Computed properties of Rb2NaIrCl6 (P-3m1)

The starting structure is a calculated one, made by putting other elements into a structure from the Materials Project or the Crystallography Open Database and relaxing it with the learned potential PET-OMat.

We optimised the atoms and lattice with plane-wave HSE06 in our DFT code, keeping the symmetry. For comparison we relaxed it with r2SCAN (our DFT code) and r2SCAN+SOC (our DFT code).

Computing times, on virtual CPUs of a shared AMD EPYC server
Method | k-points | One run
HSE06 (our DFT code) | 4×4×4 | 60 s on 2 CPUs
HSE06 (VASP) | 3×3×3 | not given
r2SCAN (our DFT code) | 4×4×4 | 34 s on 1 CPU
r2SCAN+SOC (our DFT code) | 4×4×4 | 31 s on 2 CPUs
r2SCAN-L (VASP) | 4×4×4 | not given
HSEsol (our DFT code) | 2×2×2 | 31 s on 1 CPU
One run is the wall time to compute the 10-atom cell from scratch, at fixed geometry with those k-points, plus any analysis of its bands, orbitals and charges, which differs between methods. Semilocal runs correct the energies, forces and stresses of HSE06 (VASP) for a coarse k-mesh, and a single run's time leaves them out.

The crystal is trigonal (P-3m1). Its primitive cell in JSON:
{"lattice_angstrom": [[3.5756, -6.1931, 0.0], [3.5756, 6.1931, 0.0], [0.0, 0.0, 6.745]], "species": ["Na", "Cl", "Cl", "Cl", "Cl", "Cl", "Cl", "Rb", "Rb", "Ir"], "fractional": [[0.0, 0.0, 0.0], [0.1546, 0.3092, 0.7044], [0.8454, 0.6908, 0.2956], [0.6908, 0.8454, 0.7044], [0.3092, 0.1546, 0.2956], [0.1546, 0.8454, 0.7044], [0.8454, 0.1546, 0.2956], [0.3333, 0.6667, 0.3265], [0.6667, 0.3333, 0.6735], [0.0, 0.0, 0.5]]}

At 0 K, PBEsol in our DFT code finds no imaginary vibration at the zone centre.

Band gap (eV): HSE06 gives 3.68, r2SCAN gives 2.38, r2SCAN+SOC gives 2.21
Formation energy (eV/atom): HSE06 gives −1.547, r2SCAN gives −1.647, r2SCAN+SOC gives −1.652
Volume per atom (Å³): HSE06 gives 29.87, r2SCAN gives 28.49, r2SCAN+SOC gives 28.51
Harmonic-mean electron mass (m_e): r2SCAN gives 1.321

In HSE06 the gap is indirect. The machine-learned potential PET-OMAD-S+D3(BJ) disagrees on the volume per atom, giving 25.40 Å³.